Relaxed structures: Ga3AlO6

In Ga3AlO6, every Al atom was replaced by In or Lu. Each began in the structure of Ga3AlO6, and the atoms and the lattice relaxed within its symmetry.

Ga3LuO6 (Cm), relaxed in PBE (VASP):
{"group": "Cm", "cell": {"a": 11.81, "b": 3.256, "c": 7.013, "beta": 110.41}, "sites": [["Ga", "2a", 0.1002, 0, 0.8123], ["Ga", "2a", 0.1408, 0.5, 0.4207], ["Ga", "2a", 0.3491, 0, 0.6888], ["Lu", "2a", 0.3542, 0.5, 0.1591], ["O", "2a", 0.0197, 0.5, 0.733], ["O", "2a", 0.1633, 0, 0.5854], ["O", "2a", 0.2215, 0, 0.0558], ["O", "2a", 0.3038, 0.5, 0.4465], ["O", "2a", 0.3604, 0.5, 0.8493], ["O", "2a", 0.487, 0, 0.2491]]}
